Crystal record: Fe4Pd6ZnAg (I4/mmm)

Fe4Pd6ZnAg was modelled from Fe2Pd3Au (P4/mmm) by replacing Au by Zn, then replacing 50% of the Zn by Ag in an ordered pattern.

We optimised the atoms and lattice with plane-wave r2SCAN in our DFT code, keeping the symmetry. For comparison we relaxed it with the hybrid HSEsol (our DFT code) and PBEsol (our DFT code).

Computing times, on virtual CPUs of a shared AMD EPYC server
Method | k-points | One run
r2SCAN (our DFT code) | 8×8×8 | 2.2 min on 2 CPUs
PBEsol (our DFT code) | 8×8×8 | 2.8 min on 1 CPU
v2-sregTM (VASP) | 8×8×8 | not given
r2SCAN (our DFT code, second run) | 8×8×8 | 59 s on 2 CPUs
HSEsol (our DFT code) | 8×8×8 | 2.3 min on 16 CPUs
HSE06 (our DFT code) | 8×8×8 | 2.5 min on 16 CPUs
PBEsol+DMFT (w2dynamics) | 10×10×10 | not given
One run is the wall time to compute the 12-atom cell from scratch, at fixed geometry with those k-points, plus any analysis of its bands, orbitals and charges, which differs between methods. DMFT's k-points and times are for primitive cells, which can have fewer atoms, and one run covers its bands and all the iterations of its loop.

r2SCAN tends to overstate a metal's moments. HSEsol tends to make a metal's bands too wide and its moments too large, so a GGA is often nearer to measurement. HSEsol is HSE06's screened hybrid on PBEsol in place of PBE. Bulk Fe4Pd6ZnAg was computed with parallel spins. At its relaxed geometry under PBEsol, the lower of two antiparallel starts ends within 15 meV per magnetic atom, so the true order is left open.

Tetragonal, I4/mmm (No. 139), with a = 3.905 Å, c = 22.288 Å
Fe 4e (0, 0, 0.1684), 4e (0, 0, 0.3322)
Pd 4d (0, 1/2, 1/4), 8g (0, 1/2, 0.0883)
Ag 2a (0, 0, 0)
Zn 2b (0, 0, 1/2)

Property | Method and value
Formation energy (eV/atom) | r2SCAN gives −0.183, PBEsol gives −0.114
Spin moment per atom (μB) | r2SCAN gives 1.20, HSEsol gives 1.25, PBEsol gives 1.12
Volume per atom (Å³) | r2SCAN gives 14.16, HSEsol gives 14.04, PBEsol gives 13.72
Bulk modulus (GPa) | PBEsol gives 179

It has no band gap in r2SCAN, and the states at the Fermi level are mainly Fe d and Pd d. It has none in HSEsol either. Dynamical mean-field theory (PBEsol+DMFT in w2dynamics; U = 6.6 eV and J = 0.82 eV on Fe d; U = 5.1 eV and J = 0.7 eV on Pd d) describes the paramagnet at 600 K. Such results depend on U and J. The paramagnet is a metal whose carriers scatter strongly off the large moments of Fe, so no mass enhancement is given. It has unscreened d moments of up to 2.8 μB.

At 0 K, r2SCAN finds no imaginary vibration at the zone centre, though the machine-learned potential SevenNet-0 finds it unstable, with imaginary vibration in a supercell of 48 atoms (down to 55i cm⁻¹). Its r2SCAN energy of mixing from Fe2Pd3Zn and Fe2Pd3Ag in the P4/mmm structure is +8 meV/atom.